Relaxed structures: LaRh2P2

In LaRh2P2, one La atom in 6 was replaced by Y or Hf. All runs used one cell of 30 atoms, in which the atoms and the lattice relaxed.

LaRh2P2 (Cmme), relaxed in r2SCAN:
{"group": "Cmme", "cell": {"a": 5.937, "b": 5.944, "c": 9.611}, "sites": [["La", "4g", 0, 0.25, 0.7421], ["P", "4b", 0.25, 0, 0.5], ["P", "4g", 0, 0.25, 0.1369], ["Rh", "4a", 0.25, 0, 0], ["Rh", "4g", 0, 0.25, 0.3904]]}

LaRh2P2 (Cmme), relaxed in PBEsol:
{"group": "Cmme", "cell": {"a": 5.868, "b": 5.875, "c": 9.562}, "sites": [["La", "4g", 0, 0.25, 0.7423], ["P", "4b", 0.25, 0, 0.5], ["P", "4g", 0, 0.25, 0.1369], ["Rh", "4a", 0.25, 0, 0], ["Rh", "4g", 0, 0.25, 0.3878]]}

LaRh2P2 (Cmme), relaxed in r2SCAN+SOC:
{"group": "Cmme", "cell": {"a": 5.939, "b": 5.944, "c": 9.609}, "sites": [["La", "4g", 0, 0.25, 0.7421], ["P", "4b", 0.25, 0, 0.5], ["P", "4g", 0, 0.25, 0.1368], ["Rh", "4a", 0.25, 0, 0], ["Rh", "4g", 0, 0.25, 0.3904]]}

LaRh2P2 (Cmme), relaxed in HSE06:
{"group": "Cmme", "cell": {"a": 5.881, "b": 5.884, "c": 9.61}, "sites": [["La", "4g", 0, 0.25, 0.7419], ["P", "4b", 0.25, 0, 0.5], ["P", "4g", 0, 0.25, 0.1388], ["Rh", "4a", 0.25, 0, 0], ["Rh", "4g", 0, 0.25, 0.391]]}

LaRh2P2 (Cmme), relaxed in HISS:
{"group": "Cmme", "cell": {"a": 5.866, "b": 5.874, "c": 9.587}, "sites": [["La", "4g", 0, 0.25, 0.742], ["P", "4b", 0.25, 0, 0.5], ["P", "4g", 0, 0.25, 0.1394], ["Rh", "4a", 0.25, 0, 0], ["Rh", "4g", 0, 0.25, 0.3919]]}

Y substituting for La in LaRh2P2 (Cmme), 1 in 6, relaxed in r2SCAN:
{"group": "Cmm2", "cell": {"a": 5.919, "b": 17.766, "c": 9.577}, "sites": [["La", "2b", 0, 0.5, 0.7421], ["La", "4e", 0, 0.1669, 0.7421], ["La", "4e", 0, 0.3329, 0.2567], ["P", "2a", 0, 0, 0.8617], ["P", "2b", 0, 0.5, 0.1385], ["P", "4c", 0.25, 0.25, 0.4994], ["P", "4e", 0, 0.1649, 0.138], ["P", "4e", 0, 0.3338, 0.8644], ["P", "8f", 0.2491, 0.0825, 0.4977], ["Rh", "2a", 0, 0, 0.6082], ["Rh", "2b", 0, 0.5, 0.3866], ["Rh", "4c", 0.25, 0.25, 0], ["Rh", "4e", 0, 0.1656, 0.3891], ["Rh", "4e", 0, 0.3341, 0.609], ["Rh", "8f", 0.2472, 0.0821, 0.0031], ["Y", "2a", 0, 0, 0.2622]]}

Y substituting for La in LaRh2P2 (Cmme), 1 in 6, relaxed in PBEsol:
{"group": "Cmm2", "cell": {"a": 5.852, "b": 17.565, "c": 9.535}, "sites": [["La", "2b", 0, 0.5, 0.7424], ["La", "4e", 0, 0.1669, 0.7423], ["La", "4e", 0, 0.3331, 0.2567], ["P", "2a", 0, 0, 0.8616], ["P", "2b", 0, 0.5, 0.1383], ["P", "4c", 0.25, 0.25, 0.4993], ["P", "4e", 0, 0.1653, 0.1379], ["P", "4e", 0, 0.3338, 0.8643], ["P", "8f", 0.2493, 0.0826, 0.4981], ["Rh", "2a", 0, 0, 0.6107], ["Rh", "2b", 0, 0.5, 0.3849], ["Rh", "4c", 0.25, 0.25, 0.0003], ["Rh", "4e", 0, 0.1656, 0.3868], ["Rh", "4e", 0, 0.3339, 0.6119], ["Rh", "8f", 0.2475, 0.0823, 0.0024], ["Y", "2a", 0, 0, 0.261]]}

Y substituting for La in LaRh2P2 (Cmme), 1 in 6, relaxed in r2SCAN+SOC:
{"group": "Cmm2", "cell": {"a": 5.92, "b": 17.769, "c": 9.575}, "sites": [["La", "2b", 0, 0.5, 0.7421], ["La", "4e", 0, 0.1669, 0.7422], ["La", "4e", 0, 0.3329, 0.2567], ["P", "2a", 0, 0, 0.8617], ["P", "2b", 0, 0.5, 0.1385], ["P", "4c", 0.25, 0.25, 0.4994], ["P", "4e", 0, 0.1649, 0.138], ["P", "4e", 0, 0.3338, 0.8645], ["P", "8f", 0.2491, 0.0825, 0.4977], ["Rh", "2a", 0, 0, 0.6082], ["Rh", "2b", 0, 0.5, 0.3867], ["Rh", "4c", 0.25, 0.25, 0.0001], ["Rh", "4e", 0, 0.1656, 0.3891], ["Rh", "4e", 0, 0.3341, 0.609], ["Rh", "8f", 0.2472, 0.082, 0.003], ["Y", "2a", 0, 0, 0.2623]]}

Y substituting for La in LaRh2P2 (Cmme), 1 in 6, relaxed in HSE06:
{"group": "Cmm2", "cell": {"a": 5.863, "b": 17.6, "c": 9.576}, "sites": [["La", "2b", 0, 0.5, 0.742], ["La", "4e", 0, 0.1668, 0.7421], ["La", "4e", 0, 0.3329, 0.2571], ["P", "2a", 0, 0, 0.8602], ["P", "2b", 0, 0.5, 0.1405], ["P", "4c", 0.25, 0.25, 0.4993], ["P", "4e", 0, 0.1649, 0.1399], ["P", "4e", 0, 0.3337, 0.8623], ["P", "8f", 0.2494, 0.0825, 0.498], ["Rh", "2a", 0, 0, 0.6078], ["Rh", "2b", 0, 0.5, 0.3876], ["Rh", "4c", 0.25, 0.25, 0.0001], ["Rh", "4e", 0, 0.1655, 0.3899], ["Rh", "4e", 0, 0.334, 0.6082], ["Rh", "8f", 0.2478, 0.0823, 0.0028], ["Y", "2a", 0, 0, 0.261]]}

Hf substituting for La in LaRh2P2 (Cmme), 1 in 6, relaxed in r2SCAN:
{"group": "Cmm2", "cell": {"a": 5.913, "b": 17.712, "c": 9.515}, "sites": [["Hf", "2a", 0, 0, 0.2696], ["La", "2b", 0, 0.5, 0.7443], ["La", "4e", 0, 0.167, 0.7426], ["La", "4e", 0, 0.3321, 0.2547], ["P", "2a", 0, 0, 0.8604], ["P", "2b", 0, 0.5, 0.1376], ["P", "4c", 0.25, 0.25, 0.4978], ["P", "4e", 0, 0.1636, 0.1387], ["P", "4e", 0, 0.3342, 0.8646], ["P", "8f", 0.2489, 0.0815, 0.4954], ["Rh", "2a", 0, 0, 0.6061], ["Rh", "2b", 0, 0.5, 0.3819], ["Rh", "4c", 0.25, 0.25, 0.9997], ["Rh", "4e", 0, 0.1637, 0.3876], ["Rh", "4e", 0, 0.3347, 0.6074], ["Rh", "8f", 0.2436, 0.0808, 0.008]]}

Hf substituting for La in LaRh2P2 (Cmme), 1 in 6, relaxed in PBEsol:
{"group": "Cmm2", "cell": {"a": 5.843, "b": 17.522, "c": 9.477}, "sites": [["Hf", "2a", 0, 0, 0.2649], ["La", "2b", 0, 0.5, 0.7443], ["La", "4e", 0, 0.1669, 0.7427], ["La", "4e", 0, 0.3324, 0.2553], ["P", "2a", 0, 0, 0.8604], ["P", "2b", 0, 0.5, 0.1378], ["P", "4c", 0.25, 0.25, 0.4978], ["P", "4e", 0, 0.1644, 0.1385], ["P", "4e", 0, 0.3342, 0.8646], ["P", "8f", 0.2496, 0.0818, 0.4964], ["Rh", "2a", 0, 0, 0.6081], ["Rh", "2b", 0, 0.5, 0.381], ["Rh", "4c", 0.25, 0.25, 0.0001], ["Rh", "4e", 0, 0.1636, 0.3859], ["Rh", "4e", 0, 0.3344, 0.6104], ["Rh", "8f", 0.2445, 0.0812, 0.0068]]}

Hf substituting for La in LaRh2P2 (Cmme), 1 in 6, relaxed in r2SCAN+SOC:
{"group": "Cmm2", "cell": {"a": 5.914, "b": 17.714, "c": 9.513}, "sites": [["Hf", "2a", 0, 0, 0.2696], ["La", "2b", 0, 0.5, 0.7443], ["La", "4e", 0, 0.167, 0.7426], ["La", "4e", 0, 0.3321, 0.2546], ["P", "2a", 0, 0, 0.8604], ["P", "2b", 0, 0.5, 0.1376], ["P", "4c", 0.25, 0.25, 0.4978], ["P", "4e", 0, 0.1636, 0.1386], ["P", "4e", 0, 0.3342, 0.8647], ["P", "8f", 0.2489, 0.0815, 0.4954], ["Rh", "2a", 0, 0, 0.606], ["Rh", "2b", 0, 0.5, 0.3819], ["Rh", "4c", 0.25, 0.25, 0.9997], ["Rh", "4e", 0, 0.1637, 0.3876], ["Rh", "4e", 0, 0.3347, 0.6074], ["Rh", "8f", 0.2435, 0.0808, 0.0081]]}

Hf substituting for La in LaRh2P2 (Cmme), 1 in 6, relaxed in HSE06:
{"group": "Cmm2", "cell": {"a": 5.853, "b": 17.552, "c": 9.516}, "sites": [["Hf", "2a", 0, 0, 0.2646], ["La", "2b", 0, 0.5, 0.7441], ["La", "4e", 0, 0.1669, 0.7428], ["La", "4e", 0, 0.3321, 0.2553], ["P", "2a", 0, 0, 0.8595], ["P", "2b", 0, 0.5, 0.1401], ["P", "4c", 0.25, 0.25, 0.4976], ["P", "4e", 0, 0.1635, 0.1403], ["P", "4e", 0, 0.334, 0.8629], ["P", "8f", 0.2494, 0.0817, 0.4962], ["Rh", "2a", 0, 0, 0.606], ["Rh", "2b", 0, 0.5, 0.3836], ["Rh", "4c", 0.25, 0.25, 0.9999], ["Rh", "4e", 0, 0.1636, 0.3883], ["Rh", "4e", 0, 0.3345, 0.6067], ["Rh", "8f", 0.2446, 0.0811, 0.0074]]}

Hf substituting for La in LaRh2P2 (Cmme), 1 in 6, relaxed in HISS:
{"group": "Cmm2", "cell": {"a": 5.829, "b": 17.467, "c": 9.522}, "sites": [["Hf", "2a", 0, 0, 0.2643], ["La", "2b", 0, 0.5, 0.744], ["La", "4e", 0, 0.1669, 0.7429], ["La", "4e", 0, 0.3319, 0.2553], ["P", "2a", 0, 0, 0.8585], ["P", "2b", 0, 0.5, 0.1422], ["P", "4c", 0.25, 0.25, 0.4971], ["P", "4e", 0, 0.163, 0.1418], ["P", "4e", 0, 0.3337, 0.8613], ["P", "8f", 0.2494, 0.0816, 0.4964], ["Rh", "2a", 0, 0, 0.6055], ["Rh", "2b", 0, 0.5, 0.3848], ["Rh", "4c", 0.25, 0.25, 0.9999], ["Rh", "4e", 0, 0.1633, 0.389], ["Rh", "4e", 0, 0.3344, 0.6054], ["Rh", "8f", 0.2447, 0.081, 0.0074]]}
